Relaxed structures from a DFT study of Er on C's site in SiC (F-43m)

They can include metastable forms and reference structures, such as a clean host or a free molecule. Learned potentials proposed many of the starting structures, and made any amorphous part.

A periodic cell (C35ErSi36, charge -1), relaxed in r2SCAN:
72
Lattice="0 -4.3567 8.7134 8.7134 0 4.3567 -4.3567 8.7134 0" pbc="T T T"
C -1.113 3.289 1.088
Si 0.04 2.137 2.133
Si -2.181 4.349 2.193
Si 2.163 4.357 2.197
Si -0.006 6.516 2.224
Si 2.551 -0.371 2.694
C -1.102 1.111 3.299
C 3.34 1.162 3.337
C 1.084 3.289 3.28
C -1.098 5.411 3.294
C 3.245 5.434 3.28
C 1.098 7.621 3.28
C 1.027 -1.159 3.358
Si 3.881 8.417 4.049
Si -0.025 0.031 4.369
Si 4.394 0.004 4.388
Si -2.181 2.198 4.369
Si 2.168 2.225 4.353
Si 6.524 2.213 4.369
Si -0.007 4.341 4.372
Si 4.337 4.367 4.365
Si -2.171 6.505 4.397
Si 2.148 6.498 4.368
C 1.087 1.133 5.428
C 3.266 -1.072 5.452
C 5.466 1.101 5.478
C -1.102 3.275 5.464
C 3.26 3.288 5.462
C -3.291 5.441 5.476
C 1.057 5.443 5.457
C 5.423 5.449 5.473
C 3.182 7.55 5.512
Si -0.026 -2.156 6.525
Si 4.361 -2.141 6.545
Si 2.178 0.051 6.502
Si -0.016 2.195 6.537
Si 4.359 2.204 6.542
Si -2.206 4.361 6.514
Si 2.16 4.371 6.543
Si 6.549 0.025 6.574
Si 4.335 6.526 6.562
C 1.024 -0.996 7.541
C 5.459 -1.067 7.633
C -1.104 1.108 7.627
C 3.261 1.125 7.62
C -3.302 3.229 7.603
C 1.066 3.273 7.625
C 5.438 3.282 7.638
C 3.244 5.445 7.646
C -1.081 5.471 7.59
Si 2.479 -1.707 8.412
Si 6.523 -2.155 8.719
Si -0.029 0.014 8.728
Si 4.389 0.057 8.707
Si -2.209 2.138 8.73
Si 2.154 2.183 8.715
Si 0.015 4.372 8.714
Si 4.337 4.359 8.72
Er 1.654 -3.841 9.284
C 5.407 -3.252 9.79
C 7.599 -1.065 9.808
C 1.08 1.082 9.813
C 5.439 1.138 9.805
C -1.058 3.224 9.825
C 3.234 3.272 9.78
C 3.353 -0.982 9.853
Si 4.366 -2.145 10.896
Si 6.512 0.028 10.894
Si 4.31 2.184 10.89
Si 2.131 4.352 10.854
C 7.52 -3.206 11.895
C 5.438 -1.061 11.992

A periodic cell (C35ErSi36, charge -1, atomic moments summing to 0.8 μB), relaxed in r2SCAN:
72
Lattice="0 -4.3567 8.7134 8.7134 0 4.3567 -4.3567 8.7134 0" pbc="T T T"
Er 1.357 0.299 0.785
C -1.105 3.311 1.087
Si -0.007 2.17 2.175
Si -2.176 4.36 2.187
Si 2.174 4.367 2.191
Si 0.009 6.504 2.212
Si 2.708 -0.44 2.743
C 1.056 -1.09 3.296
C -1.133 1.125 3.327
C 3.333 1.173 3.331
C 1.085 3.3 3.281
C -1.093 5.419 3.287
C 3.252 5.426 3.285
C 1.089 7.636 3.278
Si 4.404 0.017 4.417
Si -0.022 0.052 4.362
Si -2.191 2.208 4.381
Si 2.171 2.227 4.354
Si 6.544 2.217 4.37
Si -0.004 4.359 4.372
Si 4.347 4.359 4.363
Si -2.151 6.525 4.392
Si 2.155 6.506 4.362
C 1.088 1.138 5.424
C 3.273 -1.068 5.487
C 5.484 1.118 5.473
C -1.098 3.291 5.462
C 3.265 3.29 5.46
C 5.431 5.444 5.459
C -3.283 5.458 5.457
C 1.069 5.459 5.468
C 3.25 7.617 5.495
Si 0.004 -2.132 6.52
Si 2.181 0.068 6.505
Si -0.011 2.204 6.527
Si 4.362 2.207 6.539
Si -2.191 4.378 6.517
Si 2.173 4.381 6.542
Si 4.354 6.532 6.542
Si 4.345 -2.162 6.564
Si 6.552 0.043 6.57
C 5.445 -1.064 7.629
C 1.07 -0.979 7.554
C -1.091 1.105 7.612
C 3.27 1.122 7.612
C -3.272 3.224 7.58
C 1.069 3.286 7.622
C 5.441 3.291 7.633
C -1.131 5.464 7.643
C 3.256 5.469 7.63
Si 2.263 -1.888 8.648
Si 6.531 -2.148 8.713
Si -0.014 0.027 8.722
Si 4.387 0.069 8.707
Si -2.189 2.113 8.711
Si 2.166 2.19 8.698
Si -0.005 4.383 8.712
Si 4.346 4.379 8.703
C 5.414 -3.239 9.782
C 7.617 -1.061 9.799
C 3.342 -0.967 9.82
C 1.099 1.094 9.805
C 5.442 1.128 9.807
C -1.058 3.224 9.795
C 3.245 3.284 9.752
Si 2.137 4.366 10.837
Si 4.359 -2.132 10.881
Si 6.526 0.026 10.884
Si 4.3 2.161 10.861
C 7.579 -3.191 11.923
C 5.45 -1.065 11.984
Si 3.76 3.882 12.537

A periodic cell (C35ErSi36, charge +1), relaxed in r2SCAN:
72
Lattice="0 -4.3567 8.7134 8.7134 0 4.3567 -4.3567 8.7134 0" pbc="T T T"
C -1.148 3.343 1.014
Er 1.317 1.295 1.947
Si 0.086 6.479 2.148
Si -2.253 4.432 2.151
Si -0.567 2.764 2.632
Si 2.735 -0.614 2.652
C 3.272 5.436 3.24
C -1.09 5.459 3.244
C 1.13 7.607 3.248
C 1.059 -1.083 3.274
C -1.088 1.104 3.261
C 3.319 1.06 3.302
C 1.11 3.309 3.297
Si 6.538 2.176 4.323
Si 4.356 4.363 4.327
Si 2.192 6.514 4.34
Si 0.001 0.027 4.375
Si 4.432 -0.032 4.4
Si 2.203 2.19 4.42
Si -0.014 4.386 4.401
Si -2.173 6.514 4.409
C 1.096 1.112 5.435
C 3.29 3.281 5.438
C -3.276 5.436 5.448
C 1.105 5.447 5.428
C 5.412 5.492 5.417
C 3.216 7.592 5.427
C 3.285 -1.09 5.464
C 5.476 1.106 5.453
C -1.096 3.263 5.457
Si -0.02 -2.169 6.511
Si 2.192 0.028 6.509
Si 6.548 -0.005 6.515
Si -0.004 2.188 6.536
Si 4.366 2.183 6.53
Si -2.184 4.345 6.535
Si 2.188 4.366 6.526
Si 0.039 6.535 6.516
Si 4.32 6.556 6.505
C 1.067 -1.03 7.527
C -1.03 5.423 7.537
C 5.454 -1.083 7.61
C -1.096 1.092 7.598
C 3.278 1.09 7.606
C -3.274 3.249 7.588
C 1.105 3.264 7.603
C 5.42 3.287 7.61
C 3.267 5.456 7.613
Si 2.239 -2.113 8.473
Si 6.536 -2.169 8.691
Si 0.006 0.015 8.663
Si 4.356 -0.015 8.689
Si -2.193 2.185 8.673
Si 2.198 2.182 8.686
Si 6.486 2.202 8.75
Si 0.02 4.364 8.673
Si 4.339 4.368 8.705
C -1.027 3.217 9.73
C 5.448 -3.277 9.775
C 3.264 -1.123 9.782
C 7.615 -1.079 9.774
C 1.124 1.054 9.764
C 5.426 1.077 9.789
C 3.268 3.263 9.783
Si 4.389 -2.192 10.863
Si 2.205 0.006 10.864
Si 6.529 0.002 10.871
Si 4.353 2.179 10.874
Si 2.192 4.357 10.866
C 7.6 -3.255 11.935
C 5.438 -1.092 11.961
Si 4.33 4.357 13.052

A periodic cell (C35ErSi36, charge +1, atomic moments summing to 1.3 μB), relaxed in r2SCAN:
72
Lattice="0 -4.3567 8.7134 8.7134 0 4.3567 -4.3567 8.7134 0" pbc="T T T"
C -1.155 3.341 1.007
Er 1.132 1.141 2.035
Si -2.247 4.425 2.164
Si 0.081 6.482 2.161
Si 2.767 -0.59 2.635
Si -0.578 2.779 2.64
C 3.275 5.437 3.243
C 1.078 -1.087 3.286
C -1.096 1.091 3.281
C 3.3 1.095 3.289
C 1.117 3.29 3.289
C -1.081 5.452 3.251
C 1.144 7.614 3.251
Si 6.526 2.184 4.322
Si 4.361 4.365 4.329
Si 2.206 6.531 4.338
Si -0.008 0.008 4.404
Si 4.411 -0.03 4.38
Si 2.207 2.2 4.414
Si -0.007 4.384 4.393
Si -2.152 6.522 4.395
C 1.099 1.105 5.44
C 5.469 1.106 5.445
C 3.292 3.287 5.438
C -3.267 5.44 5.441
C 1.115 5.462 5.432
C 5.421 5.494 5.418
C 3.269 7.641 5.427
C 3.287 -1.087 5.47
C -1.083 3.269 5.464
Si -0.007 -2.167 6.503
Si 2.196 0.016 6.519
Si 6.54 0.01 6.517
Si 0.001 2.192 6.538
Si 4.362 2.187 6.53
Si -2.171 4.352 6.522
Si 2.194 4.37 6.527
Si 0.036 6.543 6.521
Si 4.344 6.557 6.513
C 1.073 -1.054 7.554
C 5.459 -1.078 7.608
C -1.09 1.088 7.595
C 3.277 1.092 7.605
C -3.261 3.245 7.569
C 1.112 3.268 7.602
C 5.407 3.29 7.611
C -1.045 5.431 7.56
C 3.271 5.469 7.61
Si 2.217 -2.143 8.537
Si 6.533 -2.168 8.69
Si 0.005 0.011 8.673
Si 4.363 -0.001 8.684
Si -2.18 2.179 8.672
Si 2.196 2.18 8.689
Si 6.501 2.217 8.734
Si 0.021 4.36 8.672
Si 4.341 4.371 8.701
C -1.013 3.202 9.718
C 5.443 -3.272 9.773
C 3.269 -1.112 9.776
C 7.611 -1.086 9.783
C 1.125 1.053 9.77
C 5.433 1.086 9.787
C 3.267 3.268 9.781
Si 4.375 -2.181 10.858
Si 2.203 -0.005 10.862
Si 6.528 0.006 10.875
Si 4.35 2.17 10.86
Si 2.181 4.354 10.854
C 7.593 -3.243 11.917
C 5.438 -1.088 11.956
Si 4.32 4.34 12.926

A periodic cell (C35ErSi36, charge +3), relaxed in r2SCAN:
72
Lattice="0 -4.3567 8.7134 8.7134 0 4.3567 -4.3567 8.7134 0" pbc="T T T"
C -1.166 3.299 1.056
Si -0.224 2.195 2.18
Si -2.236 4.364 2.181
Si 0.045 6.475 2.204
Si 2.643 -0.591 2.807
C 1.075 3.205 3.18
C 1.009 -1.153 3.338
C -1.162 1.077 3.298
C 3.293 1.098 3.265
C -1.116 5.41 3.271
C 3.241 5.43 3.258
C 1.109 7.609 3.272
Si 8.48 -0.014 4.343
Si 2.155 2.188 4.337
Si 6.476 2.203 4.345
Si -0.035 4.312 4.342
Si 2.158 6.497 4.349
Si -0.046 0.012 4.37
Si 4.411 -0.012 4.386
Si 4.324 4.364 4.355
Si -2.22 6.439 4.434
C 3.238 -1.095 5.443
C 1.048 1.131 5.401
C 3.243 3.262 5.422
C 1.082 5.405 5.411
C 5.434 1.099 5.458
C -1.124 3.272 5.461
C -3.315 5.411 5.49
C 5.405 5.455 5.454
C 3.196 7.598 5.479
Si -0.05 -2.173 6.524
Si 2.138 0.094 6.457
Si -0.038 2.189 6.535
Si 4.339 2.197 6.523
Si 2.169 4.341 6.526
Si 0.049 6.527 6.497
Si 4.316 6.518 6.541
Si 6.495 -0.002 6.552
Si -2.215 4.35 6.551
C 1.007 -1.019 7.549
C 5.445 -1.093 7.627
C -1.125 1.116 7.632
C 3.248 1.112 7.61
C 1.079 3.248 7.609
C 5.412 3.272 7.627
C -1.072 5.429 7.619
C 3.24 5.433 7.624
C -3.304 3.333 7.715
Si 2.637 -1.593 8.083
Si 6.534 -2.173 8.705
Si -0.043 0.022 8.71
Si 4.398 0.062 8.697
Si -2.218 2.175 8.746
Si 2.165 2.178 8.713
Si 6.49 2.205 8.733
Si 0.074 4.334 8.705
Si 4.32 4.344 8.716
Er 2.087 -3.276 9.801
C 5.446 -3.268 9.794
C 3.284 -1.086 9.765
C 7.586 -1.076 9.808
C 1.08 1.069 9.785
C 5.422 1.126 9.833
C -1.068 3.256 9.832
C 3.243 3.264 9.808
Si 4.429 -2.157 10.885
Si 2.159 -0.005 10.859
Si 6.512 0.024 10.898
Si 4.313 2.193 10.91
Si 2.158 4.346 10.878
C 7.548 -3.233 11.962
C 5.415 -1.059 11.98

A periodic cell (C35ErSi36, atomic moments summing to 0.5 μB), relaxed in r2SCAN:
72
Lattice="0 -4.3567 8.7134 8.7134 0 4.3567 -4.3567 8.7134 0" pbc="T T T"
C -1.145 3.343 1.009
Er 1.306 1.309 1.938
Si -2.245 4.427 2.165
Si 0.077 6.486 2.163
Si 2.747 -0.584 2.64
Si -0.578 2.753 2.641
C 3.273 5.431 3.241
C 1.067 -1.08 3.269
C -1.085 1.075 3.265
C 3.313 1.094 3.302
C 1.107 3.308 3.301
C -1.091 5.459 3.252
C 1.14 7.609 3.252
Si 6.542 2.174 4.326
Si 4.362 4.363 4.329
Si 2.193 6.513 4.338
Si 0.007 0.019 4.373
Si 4.415 -0.033 4.383
Si 8.691 0.009 4.353
Si 2.201 2.202 4.414
Si -0.026 4.383 4.394
Si -2.171 6.519 4.393
C 1.1 1.113 5.435
C 3.292 3.285 5.441
C -3.277 5.432 5.446
C 1.103 5.45 5.428
C 5.416 5.494 5.416
C 3.219 7.585 5.425
C 3.28 -1.09 5.463
C 5.477 1.102 5.453
C -1.099 3.259 5.461
Si -0.017 -2.175 6.511
Si 2.194 0.025 6.509
Si 6.549 -0.011 6.516
Si -0.006 2.189 6.535
Si 4.366 2.183 6.533
Si -2.186 4.341 6.534
Si 2.189 4.371 6.525
Si 0.033 6.535 6.513
Si 4.327 6.559 6.508
C 1.069 -1.035 7.528
C -1.033 5.421 7.536
C 5.449 -1.087 7.609
C -1.097 1.09 7.596
C 3.278 1.089 7.608
C -3.283 3.255 7.592
C 1.107 3.266 7.601
C 5.414 3.285 7.612
C 3.267 5.461 7.614
Si 2.238 -2.121 8.487
Si 6.534 -2.168 8.693
Si 0.006 0.014 8.664
Si 4.357 -0.016 8.691
Si -2.192 2.189 8.67
Si 2.196 2.182 8.686
Si 6.5 2.195 8.731
Si 0.017 4.363 8.672
Si 4.338 4.364 8.699
C -1.02 3.21 9.719
C 5.446 -3.278 9.777
C 3.267 -1.116 9.782
C 7.618 -1.083 9.776
C 1.124 1.054 9.764
C 5.424 1.078 9.79
C 3.267 3.263 9.785
Si 4.386 -2.184 10.863
Si 2.199 0.003 10.867
Si 6.53 0.002 10.87
Si 4.354 2.179 10.876
Si 2.192 4.352 10.871
C 7.603 -3.259 11.936
C 5.444 -1.092 11.962

A periodic cell (C35ErSi36, atomic moments summing to 1.5 μB), relaxed in r2SCAN:
72
Lattice="0 -4.3567 8.7134 8.7134 0 4.3567 -4.3567 8.7134 0" pbc="T T T"
C -1.157 3.348 1.007
Er 1.107 1.101 2.033
Si -2.246 4.431 2.162
Si 0.079 6.475 2.16
Si 2.767 -0.591 2.634
Si -0.57 2.777 2.631
C -1.081 5.449 3.248
C 3.275 5.439 3.242
C 1.076 -1.092 3.29
C -1.096 1.095 3.288
C 3.296 1.093 3.289
C 1.123 3.286 3.283
C 1.142 7.616 3.25
Si 6.529 2.181 4.323
Si 4.358 4.37 4.33
Si 2.208 6.529 4.341
Si -0.011 0.014 4.415
Si 4.408 -0.024 4.385
Si 2.208 2.191 4.413
Si -0.006 4.388 4.392
Si -2.146 6.516 4.397
C 1.099 1.104 5.446
C 5.473 1.108 5.444
C 3.289 3.288 5.437
C -3.266 5.439 5.439
C 1.115 5.463 5.43
C 5.418 5.492 5.416
C 3.273 7.647 5.426
C 3.288 -1.086 5.47
C -1.08 3.271 5.464
Si -0.006 -2.171 6.501
Si 2.199 0.02 6.521
Si 6.544 0.018 6.514
Si 0.002 2.189 6.538
Si 4.36 2.184 6.525
Si -2.167 4.359 6.519
Si 2.193 4.376 6.524
Si 0.033 6.54 6.52
Si 4.34 6.551 6.51
C 1.077 -1.057 7.558
C 5.461 -1.075 7.608
C -1.089 1.088 7.596
C 3.279 1.093 7.604
C -3.259 3.244 7.565
C 1.111 3.271 7.604
C 5.408 3.291 7.611
C -1.048 5.434 7.562
C 3.269 5.468 7.61
Si 2.215 -2.152 8.558
Si 6.533 -2.173 8.694
Si 0.007 0.016 8.674
Si 4.364 0.008 8.688
Si -2.179 2.174 8.674
Si 2.199 2.176 8.69
Si 6.506 2.215 8.737
Si 0.014 4.366 8.676
Si 4.34 4.377 8.703
C -1.013 3.195 9.718
C 5.439 -3.272 9.773
C 3.276 -1.103 9.773
C 7.61 -1.086 9.786
C 1.128 1.053 9.769
C 5.436 1.089 9.788
C 3.267 3.269 9.781
Si 2.18 4.361 10.849
Si 4.366 -2.184 10.854
Si 2.209 0 10.856
Si 6.529 0.011 10.873
Si 4.348 2.166 10.856
C 7.593 -3.243 11.913
C 5.436 -1.089 11.956
Si 4.32 4.343 12.919

A periodic cell (C35ErSi36, charge +2, atomic moments summing to 0.7 μB), relaxed in r2SCAN:
72
Lattice="0 -4.3567 8.7134 8.7134 0 4.3567 -4.3567 8.7134 0" pbc="T T T"
C -1.163 3.306 1.066
Si -0.171 2.214 2.2
Si -2.231 4.365 2.179
Si 0.036 6.475 2.201
Si 2.633 -0.582 2.799
C 1.067 3.26 3.237
C 1.006 -1.157 3.341
C -1.159 1.082 3.298
C 3.288 1.103 3.275
C -1.119 5.417 3.277
C 3.241 5.431 3.255
C 1.101 7.609 3.269
Si 2.148 2.206 4.344
Si 6.498 2.194 4.349
Si 4.205 8.688 4.329
Si -0.05 0.012 4.365
Si 4.407 -0.009 4.389
Si -0.028 4.331 4.358
Si 4.326 4.364 4.353
Si -2.223 6.442 4.435
Si 2.163 6.507 4.353
C 3.235 -1.093 5.446
C 1.045 1.132 5.4
C 3.246 3.268 5.43
C 1.076 5.421 5.426
C 5.438 1.1 5.461
C -1.12 3.27 5.454
C -3.315 5.407 5.492
C 5.406 5.457 5.453
C 3.206 7.594 5.464
Si -0.052 -2.18 6.528
Si 6.515 -0.001 6.544
Si 2.138 0.093 6.457
Si -0.039 2.19 6.534
Si 4.341 2.201 6.525
Si -2.22 4.329 6.548
Si 2.164 4.347 6.53
Si 0.044 6.531 6.501
Si 4.311 6.521 6.535
C 1.006 -1.018 7.549
C 5.447 -1.093 7.621
C -1.122 1.108 7.628
C 3.246 1.114 7.606
C -3.306 3.262 7.644
C 1.07 3.253 7.614
C 5.415 3.273 7.627
C -1.084 5.423 7.617
C 3.24 5.432 7.627
Si 2.63 -1.603 8.088
Si 6.531 -2.174 8.705
Si -0.047 0.017 8.712
Si 4.397 0.058 8.686
Si -2.225 2.171 8.725
Si 2.162 2.181 8.71
Si 6.495 2.196 8.727
Si 0.049 4.338 8.711
Si 4.32 4.34 8.716
C 5.441 -3.271 9.793
Er 2.034 -3.245 9.834
C 3.282 -1.079 9.768
C 7.588 -1.081 9.806
C 1.079 1.068 9.784
C 5.423 1.11 9.816
C -1.083 3.253 9.827
C 3.24 3.258 9.804
Si 4.418 -2.161 10.885
Si 2.154 0 10.876
Si 6.512 0.018 10.894
Si 4.323 2.177 10.895
Si 2.162 4.346 10.883
C 7.555 -3.247 11.958
C 5.42 -1.067 11.982

A periodic cell (C35ErSi36, charge +4, atomic moments summing to 0.5 μB), relaxed in r2SCAN:
72
Lattice="0 -4.3567 8.7134 8.7134 0 4.3567 -4.3567 8.7134 0" pbc="T T T"
C -1.162 3.303 1.057
Si -0.229 2.196 2.182
Si -2.243 4.367 2.175
Si 0.057 6.464 2.192
Si 2.64 -0.603 2.799
C 1.074 3.2 3.178
C 1.019 -1.152 3.335
C -1.162 1.075 3.299
C 3.278 1.08 3.268
C -1.119 5.425 3.267
C 3.24 5.43 3.258
C 1.095 7.608 3.27
Si 8.479 -0.016 4.343
Si 2.148 2.186 4.343
Si 6.482 2.206 4.344
Si -0.033 4.315 4.339
Si 2.16 6.496 4.35
Si -0.047 0.012 4.37
Si 4.429 -0.003 4.403
Si 4.322 4.359 4.354
Si -2.226 6.427 4.447
C 3.24 -1.094 5.444
C 1.037 1.134 5.403
C 3.243 3.255 5.425
C 1.089 5.396 5.407
C 5.4 5.452 5.45
C 5.442 1.106 5.461
C -1.127 3.278 5.459
C -3.324 5.41 5.491
C 3.196 7.596 5.481
Si 2.134 0.11 6.444
Si -0.052 -2.175 6.522
Si -0.042 2.195 6.537
Si 4.343 2.196 6.525
Si 2.173 4.337 6.527
Si -2.22 4.354 6.549
Si 0.069 6.52 6.477
Si 4.316 6.511 6.537
Si 6.498 0 6.551
C 5.433 -1.094 7.626
C 1.02 -1.024 7.553
C -1.124 1.116 7.632
C 3.248 1.098 7.613
C 1.077 3.252 7.613
C 5.412 3.273 7.629
C -1.082 5.45 7.618
C 3.239 5.434 7.623
C -3.298 3.337 7.717
Si 2.65 -1.568 8.079
Si 6.536 -2.175 8.707
Si -0.043 0.024 8.709
Si 4.413 0.074 8.708
Si -2.223 2.167 8.744
Si 2.164 2.178 8.713
Si 6.489 2.205 8.735
Si 0.075 4.343 8.707
Si 4.314 4.343 8.715
Er 2.078 -3.275 9.81
C 5.448 -3.267 9.792
C 3.277 -1.09 9.768
C 7.588 -1.076 9.806
C 1.084 1.066 9.779
C 5.427 1.128 9.842
C -1.08 3.256 9.83
C 3.241 3.262 9.81
Si 4.434 -2.167 10.887
Si 2.158 -0.002 10.862
Si 6.516 0.021 10.901
Si 4.313 2.193 10.912
Si 2.158 4.349 10.878
C 7.548 -3.233 11.963
C 5.414 -1.065 11.978

A periodic cell (C35ErSi36, charge +2, atomic moments summing to 0.7 μB), relaxed in r2SCAN:
72
Lattice="0 -4.3567 8.7134 8.7134 0 4.3567 -4.3567 8.7134 0" pbc="T T T"
C -1.166 3.292 1.064
Si -0.198 2.2 2.203
Si -2.23 4.351 2.178
Si 0.042 6.459 2.2
Si 2.64 -0.602 2.789
C 1.077 3.227 3.221
C 1.013 -1.173 3.34
C -1.16 1.061 3.303
C 3.304 1.079 3.281
C -1.113 5.398 3.275
C 3.247 5.411 3.254
C 1.109 7.59 3.269
Si 2.16 2.182 4.345
Si 6.504 2.173 4.348
Si 4.232 8.674 4.333
Si -0.044 -0.006 4.366
Si 4.414 -0.031 4.39
Si -0.022 4.308 4.353
Si 4.333 4.346 4.352
Si -2.216 6.426 4.436
Si 2.172 6.49 4.352
C 3.242 -1.114 5.45
C 1.054 1.112 5.4
C 3.252 3.249 5.428
C 1.083 5.399 5.422
C 5.445 1.08 5.461
C -1.113 3.25 5.451
C -3.308 5.389 5.491
C 5.411 5.441 5.452
C 3.216 7.579 5.461
Si -0.045 -2.199 6.529
Si 6.52 -0.023 6.541
Si 2.146 0.074 6.461
Si -0.032 2.173 6.533
Si 4.348 2.182 6.524
Si -2.215 4.308 6.55
Si 2.17 4.328 6.531
Si 0.05 6.509 6.501
Si 4.317 6.504 6.533
C 5.454 -1.114 7.62
C 1.014 -1.037 7.552
C -1.115 1.089 7.626
C 3.253 1.098 7.605
C -3.302 3.236 7.635
C 1.074 3.238 7.615
C 5.421 3.255 7.627
C -1.084 5.398 7.622
C 3.247 5.414 7.626
Si 2.637 -1.632 8.084
Si 6.538 -2.195 8.704
Si -0.042 0 8.712
Si 4.403 0.039 8.683
Si -2.221 2.156 8.721
Si 2.168 2.166 8.708
Si 6.497 2.178 8.729
Si 0.045 4.323 8.714
Si 4.326 4.323 8.716
C 5.45 -3.291 9.794
C 3.296 -1.091 9.763
C 7.595 -1.101 9.806
C 1.084 1.052 9.782
C 5.429 1.09 9.815
C -1.085 3.241 9.822
C 3.246 3.239 9.803
Er 2.03 -3.198 9.889
Si 4.435 -2.178 10.885
Si 2.163 -0.014 10.871
Si 6.52 0 10.892
Si 4.329 2.156 10.892
Si 2.173 4.327 10.885
C 7.567 -3.267 11.96
C 5.429 -1.085 11.982

A periodic cell (C35ErSi36, atomic moments summing to 0.5 μB), relaxed in r2SCAN:
72
Lattice="0 -4.3567 8.7134 8.7134 0 4.3567 -4.3567 8.7134 0" pbc="T T T"
C -1.092 3.294 1.089
Er 0.298 0.808 1.403
Si -2.198 4.404 2.224
Si 0.044 6.508 2.194
Si 2.471 -0.051 2.269
Si -0.462 2.766 2.748
C 1.103 -1.038 3.262
C -1.12 1.099 3.341
C 3.281 5.415 3.286
C -1.079 5.488 3.3
C 1.078 7.627 3.285
C 3.375 1.13 3.366
C 1.161 3.327 3.359
Si 0.025 0.025 4.412
Si 4.396 0.001 4.417
Si -2.205 2.23 4.425
Si 2.223 2.198 4.401
Si 6.531 2.191 4.392
Si -0.004 4.411 4.447
Si 4.378 4.362 4.377
Si 2.147 6.501 4.356
Si -2.167 6.581 4.374
C 3.28 -1.071 5.476
C 1.115 1.127 5.46
C 5.465 1.108 5.497
C -1.088 3.284 5.515
C 3.299 3.291 5.482
C -3.256 5.467 5.467
C 1.099 5.472 5.505
C 5.451 5.483 5.461
C 3.215 7.6 5.474
Si 2.195 0.026 6.55
Si 4.36 -2.159 6.575
Si 0.034 -2.145 6.558
Si 6.476 0.009 6.582
Si 0.018 2.2 6.569
Si 4.359 2.202 6.579
Si -2.161 4.392 6.575
Si 2.201 4.372 6.566
Si 4.367 6.541 6.558
C 1.113 -1.039 7.598
C -1.059 1.092 7.647
C 3.285 1.093 7.647
C -3.201 3.231 7.611
C 1.118 3.277 7.642
C -1.068 5.464 7.639
C 5.449 -1.083 7.665
C 5.426 3.296 7.655
C 3.282 5.477 7.652
Si 2.159 -2.177 8.745
Si 6.552 -2.156 8.74
Si 0.042 0.001 8.719
Si 4.359 -0.002 8.745
Si -2.135 2.178 8.736
Si 2.194 2.177 8.723
Si 0.022 4.371 8.705
Si 4.355 4.38 8.738
C 5.449 -3.25 9.806
C 3.3 -1.088 9.827
C 7.644 -1.076 9.823
C 1.131 1.064 9.828
C 5.462 1.076 9.823
C -0.985 3.21 9.792
C 3.274 3.272 9.799
Si 4.39 -2.15 10.915
Si 2.214 -0.023 10.901
Si 6.565 0.012 10.921
Si 4.357 2.131 10.871
Si 2.15 4.349 10.876
C 7.618 -3.227 11.995
C 5.48 -1.072 12.008
Si 3.878 3.823 12.516

A periodic cell (C35ErSi36, atomic moments summing to 0.7 μB), relaxed in r2SCAN:
72
Lattice="0 -4.3567 8.7134 8.7134 0 4.3567 -4.3567 8.7134 0" pbc="T T T"
C -1.121 3.302 1.067
Si 0.005 2.168 2.115
Si -2.186 4.35 2.185
Si 2.174 4.36 2.195
Si 0.042 6.473 2.225
Si 2.721 -0.522 2.776
C 1.05 -1.114 3.298
C -1.116 1.12 3.289
C 3.31 1.143 3.29
C 1.08 3.291 3.269
C -1.095 5.398 3.29
C 3.247 5.449 3.282
C 1.128 7.618 3.28
Si 3.9 8.526 4.114
Si -0.021 0.043 4.345
Si 2.163 2.219 4.334
Si 4.408 -0.006 4.4
Si -2.187 2.208 4.364
Si 6.511 2.225 4.351
Si -0.012 4.335 4.372
Si 4.336 4.367 4.356
Si -2.164 6.5 4.401
Si 2.144 6.492 4.378
C 1.081 1.139 5.41
C 3.259 3.283 5.444
C 3.266 -1.077 5.481
C 5.463 1.112 5.464
C -1.112 3.282 5.472
C -3.295 5.447 5.467
C 1.048 5.439 5.467
C 5.425 5.448 5.461
C 3.176 7.559 5.499
Si -0.03 -2.138 6.509
Si 2.169 0.07 6.488
Si -0.016 2.197 6.529
Si 4.353 2.207 6.534
Si -2.213 4.369 6.531
Si 2.167 4.366 6.535
Si 4.339 6.529 6.543
Si 4.348 -2.159 6.564
Si 6.532 0.027 6.57
C 1.028 -0.969 7.522
C 5.439 -1.067 7.634
C -1.107 1.113 7.614
C 3.263 1.119 7.611
C -3.319 3.267 7.642
C 1.075 3.27 7.617
C 5.432 3.286 7.629
C -1.123 5.472 7.645
C 3.249 5.453 7.633
Si 2.324 -1.774 8.53
Si 6.524 -2.152 8.706
Si -0.031 0.026 8.713
Si 4.393 0.071 8.708
Si -2.199 2.132 8.727
Si 2.168 2.183 8.708
Si 0.023 4.356 8.709
Si 4.336 4.363 8.71
Er 1.67 -3.928 9.503
C 5.407 -3.25 9.773
C 7.602 -1.057 9.786
C 3.35 -0.975 9.824
C 1.102 1.07 9.799
C 5.441 1.146 9.81
C -1.009 3.178 9.82
C 3.243 3.277 9.787
Si 2.124 4.362 10.837
Si 4.363 -2.143 10.877
Si 6.515 0.03 10.882
Si 4.319 2.189 10.896
C 7.501 -3.192 11.873
C 5.428 -1.057 11.975
